Computed properties of BaSrInVO6 (F-43m)

BaSrInVO6 was modelled from Sr2CoNbO6 (Fm-3m) by replacing Nb by V, then replacing 50% of the Sr by Ba in an ordered pattern, then replacing Co by In.

How was it computed?
We optimised the atoms and lattice with plane-wave PBEsol in Quantum ESPRESSO, keeping the symmetry. We then ran the hybrid HSE06 (VASP) on the result. For comparison we relaxed it with the machine-learned potential PET-OMat-S and r2SCAN (GPAW).

Computing times, on virtual CPUs of a shared Intel Xeon server
Method | k-points | One run
PBEsol (Quantum ESPRESSO) | 7×7×7 | 95 s on 4 CPUs
r2SCAN (GPAW) | 7×7×7 | not given
TM (VASP) | 7×7×7 | not given
HSE06 (VASP) | 6×6×6 | not given
HSE06+BSE (VASP) | 6×6×6 | not given
PET-OMat-S | n/a | under 1 s on 1 CPU
One run is the wall time to compute the 10-atom cell from scratch, at fixed geometry with those k-points, plus any analysis of its bands, orbitals and charges, which differs between methods. HSE06 (VASP) takes its exact exchange from every second k-point along each axis. The time of a method with +BSE in its name includes its semilocal bands and screening, but not the run whose gap it borrows.

What does the calculation predict?
Property | Method and value
Band gap (eV) | PBEsol gives 1.71, HSE06 gives 3.14, r2SCAN gives 1.97
Formation energy (eV/atom) | PBEsol gives −2.519, r2SCAN gives −2.658
Volume per atom (Å³) | PBEsol gives 12.85, PET-OMat-S gives 13.53, r2SCAN gives 13.08
Bulk modulus (GPa) | PET-OMat-S gives 142
Harmonic-mean electron mass (m_e) | r2SCAN gives 2.326

In PBEsol the gap is indirect; the valence edge is mainly O p; the conduction edge is mainly V d. Excitons were added by the Bethe-Salpeter equation (HSE06+BSE, in VASP), on r2SCAN bands moved rigidly to the gap of HSE06. In tests, such excitons' binding energies lay 10 to 90% above those of published calculations. The ions are held still. In a polar crystal their screening weakens the real binding, at times severalfold if it is well under 1 eV. HSE06's gap is often 1 to 3 eV too narrow in a wide-gap crystal, and about 1 eV in a thin film, which puts the excitons too low by as much, and an index up to 15% too high. In HSE06+BSE, the lowest direct exciton's binding energy is 0.96 eV and the lowest bright exciton's energy is 2.83 eV. The binding energy counts from the smallest direct gap, and that exciton is dark or weak.

What is known of its stability?
At 0 K, PET-OMat-S finds it unstable, with imaginary vibration at the zone centre (down to 92i cm⁻¹).

Where are the atoms?
data_BaSrInVO6
_symmetry_space_group_name_H-M 'F-43m'
_symmetry_Int_Tables_number 216
_cell_length_a 8.011
_cell_length_b 8.011
_cell_length_c 8.011
_cell_angle_alpha 90
_cell_angle_beta 90
_cell_angle_gamma 90
loop_
_atom_site_label
_atom_site_fract_x
_atom_site_fract_y
_atom_site_fract_z
O1 0 0 0.2658
In1 0 0 0
Ba1 0.25 0.25 0.75
Sr1 0.25 0.25 0.25
V1 0 0 0.5

V has 6 O at 1.88 Å; In has 6 O at 2.13 Å.